Relaxed structures: ZrTiNi2Ge2

In ZrTiNi2Ge2, one Zr atom in 4 was replaced by Sc, Nb or La. All runs used one cell of 24 atoms, in which the atoms and the lattice relaxed.

ZrTiNi2Ge2 (R3m), relaxed in r2SCAN:
{"group": "R3m", "cell": {"a": 4.055, "c": 19.955}, "sites": [["Ge", "3a", 0, 0, 0.2537], ["Ge", "3a", 0, 0, 0.7471], ["Ni", "3a", 0, 0, 0.1213], ["Ni", "3a", 0, 0, 0.6274], ["Ti", "3a", 0, 0, 0.0005], ["Zr", "3a", 0, 0, 0.4999]]}

ZrTiNi2Ge2 (R3m), relaxed in PBEsol:
{"group": "R3m", "cell": {"a": 4.033, "c": 19.843}, "sites": [["Ge", "3a", 0, 0, 0.2535], ["Ge", "3a", 0, 0, 0.7472], ["Ni", "3a", 0, 0, 0.1216], ["Ni", "3a", 0, 0, 0.6273], ["Ti", "3a", 0, 0, 0.0003], ["Zr", "3a", 0, 0, 0.5001]]}

ZrTiNi2Ge2 (R3m), relaxed in r2SCAN+rVV10:
{"group": "R3m", "cell": {"a": 4.044, "c": 19.899}, "sites": [["Ge", "3a", 0, 0, 0.2537], ["Ge", "3a", 0, 0, 0.7471], ["Ni", "3a", 0, 0, 0.1214], ["Ni", "3a", 0, 0, 0.6274], ["Ti", "3a", 0, 0, 0.0004], ["Zr", "3a", 0, 0, 0.5]]}

ZrTiNi2Ge2 (R3m), relaxed in HSE06:
{"group": "R3m", "cell": {"a": 4.045, "c": 19.895}, "sites": [["Ge", "3a", 0, 0, 0.2529], ["Ge", "3a", 0, 0, 0.7464], ["Ni", "3a", 0, 0, 0.3726], ["Ni", "3a", 0, 0, 0.8785], ["Ti", "3a", 0, 0, 0.9995], ["Zr", "3a", 0, 0, 0.5001]]}

Sc substituting for Zr in ZrTiNi2Ge2 (R3m), 1 in 4, relaxed in r2SCAN:
{"group": "R3m", "cell": {"a": 8.107, "c": 19.97}, "sites": [["Ge", "3a", 0, 0, 0.2528], ["Ge", "3a", 0, 0, 0.7463], ["Ge", "9b", 0.0016, 0.5008, 0.2526], ["Ge", "9b", 0.1673, 0.3347, 0.08], ["Ni", "3a", 0, 0, 0.3718], ["Ni", "3a", 0, 0, 0.8789], ["Ni", "9b", 0.0013, 0.5006, 0.879], ["Ni", "9b", 0.1668, 0.3337, 0.7058], ["Sc", "3a", 0, 0, 0.4996], ["Ti", "3a", 0, 0, 0.9997], ["Ti", "9b", 0.0001, 0.5001, 0.9997], ["Zr", "9b", 0.1667, 0.3333, 0.8332]]}

Sc substituting for Zr in ZrTiNi2Ge2 (R3m), 1 in 4, relaxed in PBEsol:
{"group": "R3m", "cell": {"a": 8.063, "c": 19.858}, "sites": [["Ge", "3a", 0, 0, 0.2536], ["Ge", "3a", 0, 0, 0.7473], ["Ge", "9b", 0.0013, 0.5007, 0.2532], ["Ge", "9b", 0.1674, 0.3348, 0.0808], ["Ni", "3a", 0, 0, 0.1213], ["Ni", "3a", 0, 0, 0.628], ["Ni", "9b", 0.0003, 0.5002, 0.6274], ["Ni", "9b", 0.1671, 0.3343, 0.4546], ["Sc", "3a", 0, 0, 0.5005], ["Ti", "3a", 0, 0, 0.0001], ["Ti", "9b", 0.1667, 0.3334, 0.3335], ["Zr", "9b", 0, 0.5, 0.5003]]}

Sc substituting for Zr in ZrTiNi2Ge2 (R3m), 1 in 4, relaxed in r2SCAN+rVV10:
{"group": "R3m", "cell": {"a": 8.084, "c": 19.913}, "sites": [["Ge", "3a", 0, 0, 0.2472], ["Ge", "3a", 0, 0, 0.7537], ["Ge", "9b", 0.0014, 0.5007, 0.7533], ["Ge", "9b", 0.1675, 0.335, 0.5808], ["Ni", "3a", 0, 0, 0.1282], ["Ni", "3a", 0, 0, 0.6211], ["Ni", "9b", 0.0003, 0.5002, 0.1275], ["Ni", "9b", 0.1672, 0.3345, 0.9544], ["Sc", "3a", 0, 0, 0.0004], ["Ti", "3a", 0, 0, 0.5003], ["Ti", "9b", 0.1667, 0.3334, 0.8336], ["Zr", "9b", 0.1667, 0.3333, 0.3335]]}

Nb substituting for Zr in ZrTiNi2Ge2 (R3m), 1 in 4, relaxed in r2SCAN:
{"group": "R3m", "cell": {"a": 8.085, "c": 19.859}, "sites": [["Ge", "3a", 0, 0, 0.2467], ["Ge", "3a", 0, 0, 0.7536], ["Ge", "9b", 0.0022, 0.5011, 0.7531], ["Ge", "9b", 0.1675, 0.3349, 0.5809], ["Nb", "3a", 0, 0, 0.9998], ["Ni", "3a", 0, 0, 0.1249], ["Ni", "3a", 0, 0, 0.6212], ["Ni", "9b", 0.0072, 0.5036, 0.6229], ["Ni", "9b", 0.1667, 0.3334, 0.4608], ["Ti", "3a", 0, 0, 0.5001], ["Ti", "9b", 0.0014, 0.5007, 0.5001], ["Zr", "9b", 0.167, 0.3339, 0.3335]]}

Nb substituting for Zr in ZrTiNi2Ge2 (R3m), 1 in 4, relaxed in PBEsol:
{"group": "R3m", "cell": {"a": 8.042, "c": 19.753}, "sites": [["Ge", "3a", 0, 0, 0.2466], ["Ge", "3a", 0, 0, 0.7531], ["Ge", "9b", 0.0016, 0.5008, 0.7524], ["Ge", "9b", 0.1677, 0.3355, 0.5803], ["Nb", "3a", 0, 0, 0.0001], ["Ni", "3a", 0, 0, 0.3786], ["Ni", "3a", 0, 0, 0.875], ["Ni", "9b", 0, 0.5, 0.8727], ["Ni", "9b", 0.17, 0.34, 0.7104], ["Ti", "3a", 0, 0, 0.5], ["Ti", "9b", 0.1672, 0.3345, 0.8333], ["Zr", "9b", 0.0004, 0.5002, 0.9998]]}

Nb substituting for Zr in ZrTiNi2Ge2 (R3m), 1 in 4, relaxed in r2SCAN+rVV10:
{"group": "R3m", "cell": {"a": 8.063, "c": 19.805}, "sites": [["Ge", "3a", 0, 0, 0.2468], ["Ge", "3a", 0, 0, 0.7536], ["Ge", "9b", 0.0022, 0.5011, 0.7531], ["Ge", "9b", 0.1675, 0.3349, 0.5809], ["Nb", "3a", 0, 0, 0.9998], ["Ni", "3a", 0, 0, 0.1249], ["Ni", "3a", 0, 0, 0.6213], ["Ni", "9b", 0.0071, 0.5035, 0.6228], ["Ni", "9b", 0.1667, 0.3334, 0.4608], ["Ti", "3a", 0, 0, 0.5001], ["Ti", "9b", 0.0013, 0.5007, 0.5001], ["Zr", "9b", 0.1669, 0.3339, 0.3335]]}

La substituting for Zr in ZrTiNi2Ge2 (R3m), 1 in 4, relaxed in r2SCAN:
{"group": "R3m", "cell": {"a": 8.177, "c": 20.352}, "sites": [["Ge", "3a", 0, 0, 0.2472], ["Ge", "3a", 0, 0, 0.7535], ["Ge", "9b", 0.0107, 0.5054, 0.2445], ["Ge", "9b", 0.1719, 0.3439, 0.0907], ["La", "3a", 0, 0, 0.0008], ["Ni", "3a", 0, 0, 0.1321], ["Ni", "3a", 0, 0, 0.6224], ["Ni", "9b", 0.1672, 0.3343, 0.4606], ["Ni", "9b", 0.1718, 0.3437, 0.9512], ["Ti", "3a", 0, 0, 0.5012], ["Ti", "9b", 0.0004, 0.5002, 0.5001], ["Zr", "9b", 0.0006, 0.5003, 0.0005]]}

La substituting for Zr in ZrTiNi2Ge2 (R3m), 1 in 4, relaxed in PBEsol:
{"group": "R3m", "cell": {"a": 8.131, "c": 20.196}, "sites": [["Ge", "3a", 0, 0, 0.2532], ["Ge", "3a", 0, 0, 0.7472], ["Ge", "9b", 0.0105, 0.5052, 0.7447], ["Ge", "9b", 0.1716, 0.3433, 0.5904], ["La", "3a", 0, 0, 0.5008], ["Ni", "3a", 0, 0, 0.1227], ["Ni", "3a", 0, 0, 0.6314], ["Ni", "9b", 0.1673, 0.3346, 0.9604], ["Ni", "9b", 0.1713, 0.3427, 0.4518], ["Ti", "3a", 0, 0, 0.001], ["Ti", "9b", 0.0008, 0.5004, 0.9999], ["Zr", "9b", 0.0004, 0.5002, 0.5006]]}

La substituting for Zr in ZrTiNi2Ge2 (R3m), 1 in 4, relaxed in r2SCAN+rVV10:
{"group": "R3m", "cell": {"a": 8.151, "c": 20.295}, "sites": [["Ge", "3a", 0, 0, 0.2465], ["Ge", "3a", 0, 0, 0.7529], ["Ge", "9b", 0.0101, 0.5051, 0.2427], ["Ge", "9b", 0.1721, 0.3442, 0.0888], ["La", "3a", 0, 0, 0.9993], ["Ni", "3a", 0, 0, 0.3775], ["Ni", "3a", 0, 0, 0.868], ["Ni", "9b", 0.0011, 0.5005, 0.8728], ["Ni", "9b", 0.01, 0.505, 0.382], ["Ti", "3a", 0, 0, 0.4988], ["Ti", "9b", 0.1668, 0.3336, 0.8333], ["Zr", "9b", 0.1669, 0.3338, 0.3327]]}

La substituting for Zr in ZrTiNi2Ge2 (R3m), 1 in 4, relaxed in HSE06:
{"group": "R3m", "cell": {"a": 8.149, "c": 20.348}, "sites": [["Ge", "3a", 0, 0, 0.2467], ["Ge", "3a", 0, 0, 0.7536], ["Ge", "9b", 0.011, 0.5055, 0.2441], ["Ge", "9b", 0.1719, 0.3438, 0.0905], ["La", "3a", 0, 0, 0.0007], ["Ni", "3a", 0, 0, 0.1322], ["Ni", "3a", 0, 0, 0.6227], ["Ni", "9b", 0.1674, 0.3348, 0.4605], ["Ni", "9b", 0.1719, 0.3439, 0.9514], ["Ti", "3a", 0, 0, 0.5014], ["Ti", "9b", 0.1672, 0.3344, 0.8337], ["Zr", "9b", 0.0008, 0.5004, 0.0008]]}
